Relaxed structures: MgAgCu2

Films of MgAgCu2 with (100) faces were cut to different thicknesses. Each has the bulk's composition, and bare surfaces. The in-plane lattice was held at the bulk's, and all atoms relaxed.

MgAgCu2 (I-4m2), relaxed in PBEsol:
{"group": "I-4m2", "cell": {"a": 3.838, "c": 7.728}, "sites": [["Ag", "2c", 0, 0.5, 0.25], ["Cu", "2b", 0, 0, 0.5], ["Cu", "2d", 0, 0.5, 0.75], ["Mg", "2a", 0, 0, 0]]}

MgAgCu2 (I-4m2), relaxed in r2SCAN+D4:
{"group": "I-4m2", "cell": {"a": 3.845, "c": 7.731}, "sites": [["Ag", "2c", 0, 0.5, 0.25], ["Cu", "2b", 0, 0, 0.5], ["Cu", "2d", 0, 0.5, 0.75], ["Mg", "2a", 0, 0, 0]]}

The (100) surface of MgAgCu2 (I-4m2), 3.8 Å film, relaxed in r2SCAN:
8
Lattice="7.7683 0 0 0 3.8605 0 0 0 14.9191" pbc="T T F"
Mg 3.546 1.93 6.168
Ag 6.205 0 6.277
Cu 1.715 0 6.977
Cu 0.187 1.93 6.979
Cu 4.071 0 7.941
Cu 5.6 1.93 7.942
Ag 2.32 1.93 8.642
Mg 7.43 0 8.751

The (100) surface of MgAgCu2 (I-4m2), 3.8 Å film, relaxed in PBEsol:
8
Lattice="7.7278 0 0 0 3.8382 0 0 0 14.9191" pbc="T T F"
Mg 3.608 1.919 6.169
Ag 6.126 0 6.334
Cu 1.706 0 6.913
Cu 0.151 1.919 6.94
Cu 4.015 0 7.979
Cu 5.57 1.919 8.006
Ag 2.262 1.919 8.585
Mg 7.472 0 8.75

The (100) surface of MgAgCu2 (I-4m2), 3.8 Å film, relaxed in r2SCAN+D4:
8
Lattice="7.7305 0 0 0 3.8449 0 0 0 14.9191" pbc="T T F"
Mg 3.541 1.922 6.166
Ag 6.164 0 6.276
Cu 1.709 0 6.963
Cu 0.182 1.922 6.969
Cu 4.047 0 7.95
Cu 5.574 1.922 7.956
Ag 2.299 1.922 8.643
Mg 7.406 0 8.753

The (100) surface of MgAgCu2 (I-4m2), 5.8 Å film, relaxed in r2SCAN:
12
Lattice="7.7683 0 0 0 3.8605 0 0 0 16.8382" pbc="T T F"
Mg 3.826 1.93 6.346
Ag 5.897 0 6.499
Cu 1.843 0 6.634
Cu 0.076 1.93 6.589
Cu 3.932 0 8.419
Mg 7.73 0 8.419
Ag 2.027 1.93 8.419
Cu 5.753 1.93 8.419
Cu 1.843 0 10.205
Cu 0.076 1.93 10.249
Ag 5.897 0 10.339
Mg 3.826 1.93 10.492

The (100) surface of MgAgCu2 (I-4m2), 5.8 Å film, relaxed in PBEsol:
12
Lattice="7.7278 0 0 0 3.8382 0 0 0 16.8382" pbc="T T F"
Mg 3.811 1.919 6.347
Ag 5.868 0 6.518
Cu 1.831 0 6.641
Cu 0.071 1.919 6.59
Cu 3.909 0 8.419
Mg 7.694 0 8.419
Ag 2.018 1.919 8.419
Cu 5.718 1.919 8.419
Cu 1.831 0 10.197
Cu 0.071 1.919 10.248
Ag 5.868 0 10.321
Mg 3.811 1.919 10.491

The (100) surface of MgAgCu2 (I-4m2), 5.8 Å film, relaxed in r2SCAN+D4:
12
Lattice="7.7305 0 0 0 3.8449 0 0 0 16.8382" pbc="T T F"
Mg 3.805 1.922 6.34
Ag 5.872 0 6.494
Cu 1.829 0 6.63
Cu 0.079 1.922 6.586
Cu 3.917 0 8.419
Mg 7.69 0 8.419
Ag 2.021 1.922 8.419
Cu 5.719 1.922 8.419
Cu 1.829 0 10.208
Ag 5.872 0 10.344
Cu 0.079 1.922 10.252
Mg 3.805 1.922 10.499

The (100) surface of MgAgCu2 (I-4m2), 7.7 Å film, relaxed in r2SCAN:
16
Lattice="7.7683 0 0 0 3.8605 0 0 0 18.7574" pbc="T T F"
Mg 3.796 1.93 6.331
Ag 5.953 0 6.459
Cu 0.086 1.93 6.596
Cu 1.829 0 6.652
Cu 3.909 0 8.259
Cu 5.793 1.93 8.309
Mg 7.765 0 8.501
Ag 1.942 1.93 8.486
Ag 5.827 0 10.271
Mg 3.881 1.93 10.256
Cu 1.909 0 10.448
Cu 0.025 1.93 10.498
Cu 5.713 1.93 12.106
Cu 3.97 0 12.162
Ag 2.069 1.93 12.298
Mg 7.68 0 12.426

The (100) surface of MgAgCu2 (I-4m2), 7.7 Å film, relaxed in PBEsol:
16
Lattice="7.7278 0 0 0 3.8382 0 0 0 18.7574" pbc="T T F"
Mg 3.784 1.919 6.333
Ag 5.919 0 6.483
Cu 0.08 1.919 6.602
Cu 1.819 0 6.664
Cu 3.887 0 8.269
Cu 5.762 1.919 8.324
Mg 7.725 0 8.502
Ag 1.936 1.919 8.487
Ag 5.799 0 10.27
Mg 3.861 1.919 10.255
Cu 1.898 0 10.434
Cu 0.023 1.919 10.489
Cu 5.683 1.919 12.094
Cu 3.944 0 12.156
Ag 2.055 1.919 12.274
Mg 7.648 0 12.424

The (100) surface of MgAgCu2 (I-4m2), 7.7 Å film, relaxed in r2SCAN+D4:
16
Lattice="7.7305 0 0 0 3.8449 0 0 0 18.7574" pbc="T T F"
Mg 3.776 1.922 6.325
Ag 5.923 0 6.459
Cu 0.088 1.922 6.594
Cu 1.82 0 6.65
Cu 3.892 0 8.265
Cu 5.762 1.922 8.314
Mg 7.726 0 8.498
Ag 1.936 1.922 8.488
Ag 5.802 0 10.27
Mg 3.861 1.922 10.26
Cu 1.897 0 10.444
Cu 0.026 1.922 10.492
Cu 5.685 1.922 12.107
Cu 3.953 0 12.164
Ag 2.057 1.922 12.299
Mg 7.642 0 12.432

The (100) surface of MgAgCu2 (I-4m2), 9.6 Å film, relaxed in r2SCAN:
20
Lattice="7.7683 0 0 0 3.8605 0 0 0 20.6765" pbc="T T F"
Mg 3.798 1.93 6.328
Ag 5.965 0 6.458
Cu 0.091 1.93 6.617
Cu 1.801 0 6.656
Cu 3.923 0 8.262
Cu 5.775 1.93 8.326
Mg 7.738 0 8.504
Ag 1.992 1.93 8.466
Cu 1.97 0 10.338
Ag 5.771 0 10.338
Mg 3.919 1.93 10.338
Cu 7.738 1.93 10.338
Mg 7.738 0 12.172
Ag 1.992 1.93 12.21
Cu 3.923 0 12.414
Cu 5.775 1.93 12.35
Cu 1.801 0 14.02
Cu 0.091 1.93 14.06
Ag 5.965 0 14.218
Mg 3.798 1.93 14.349

The (100) surface of MgAgCu2 (I-4m2), 9.6 Å film, relaxed in PBEsol:
20
Lattice="7.7278 0 0 0 3.8382 0 0 0 20.6765" pbc="T T F"
Mg 3.787 1.919 6.337
Ag 5.93 0 6.489
Cu 0.083 1.919 6.622
Cu 1.794 0 6.67
Cu 3.9 0 8.28
Cu 5.743 1.919 8.345
Mg 7.701 0 8.509
Ag 1.981 1.919 8.469
Cu 1.96 0 10.338
Ag 5.745 0 10.338
Mg 3.894 1.919 10.338
Cu 7.703 1.919 10.338
Mg 7.701 0 12.168
Ag 1.981 1.919 12.208
Cu 5.743 1.919 12.331
Cu 3.9 0 12.396
Cu 1.794 0 14.006
Cu 0.083 1.919 14.055
Ag 5.93 0 14.188
Mg 3.787 1.919 14.34

The (100) surface of MgAgCu2 (I-4m2), 9.6 Å film, relaxed in r2SCAN+D4:
20
Lattice="7.7305 0 0 0 3.8449 0 0 0 20.6765" pbc="T T F"
Mg 3.778 1.922 6.325
Ag 5.934 0 6.461
Cu 0.092 1.922 6.617
Cu 1.795 0 6.658
Cu 3.905 0 8.271
Cu 5.747 1.922 8.335
Mg 7.7 0 8.504
Ag 1.982 1.922 8.472
Cu 1.96 0 10.338
Ag 5.744 0 10.338
Mg 3.9 1.922 10.338
Cu 7.701 1.922 10.338
Mg 7.7 0 12.173
Ag 1.982 1.922 12.204
Cu 5.747 1.922 12.341
Cu 3.905 0 12.406
Cu 1.795 0 14.018
Cu 0.092 1.922 14.06
Ag 5.934 0 14.215
Mg 3.778 1.922 14.351
